Relaxed structures: HfNb2TiO8

In HfNb2TiO8, every Nb atom was replaced by Mo or Ta. Each began in the structure of HfNb2TiO8, and the atoms and the lattice relaxed within its symmetry.

HfNb2TiO8 (P2/m), spin-polarized, unstable to distortion according to a learned potential, relaxed in PBEsol (VASP) (doubtful):
{"group": "P2/m", "cell": {"a": 4.773, "b": 3.04, "c": 9.564, "beta": 90.9}, "sites": [["Hf", "1d", 0.5, 0, 0], ["Nb", "2n", 0.0038, 0.5, 0.2599], ["O", "2m", 0.1959, 0, 0.154], ["O", "2m", 0.2064, 0, 0.6467], ["O", "2n", 0.2964, 0.5, 0.8974], ["O", "2n", 0.3006, 0.5, 0.4031], ["Ti", "1g", 0.5, 0, 0.5]]}

HfMo2TiO8 (P2/m), spin-polarized, unstable to distortion according to a learned potential, relaxed in r2SCAN (VASP):
{"group": "P2/m", "cell": {"a": 4.677, "b": 3.146, "c": 9.35, "beta": 90.2}, "sites": [["Hf", "1d", 0.5, 0, 0], ["Mo", "2n", 0.0012, 0.5, 0.2594], ["O", "2m", 0.1879, 0, 0.1586], ["O", "2m", 0.1993, 0, 0.6478], ["O", "2n", 0.3006, 0.5, 0.8979], ["O", "2n", 0.3077, 0.5, 0.4058], ["Ti", "1g", 0.5, 0, 0.5]]}

HfTa2TiO8 (P2/m), spin-polarized, relaxed in PBEsol (VASP) (doubtful):
{"group": "P2/m", "cell": {"a": 4.776, "b": 3.052, "c": 9.574, "beta": 90.88}, "sites": [["Hf", "1d", 0.5, 0, 0], ["O", "2m", 0.1944, 0, 0.1534], ["O", "2m", 0.2042, 0, 0.6492], ["O", "2n", 0.2967, 0.5, 0.8979], ["O", "2n", 0.2977, 0.5, 0.4016], ["Ta", "2n", 0.0041, 0.5, 0.2597], ["Ti", "1g", 0.5, 0, 0.5]]}
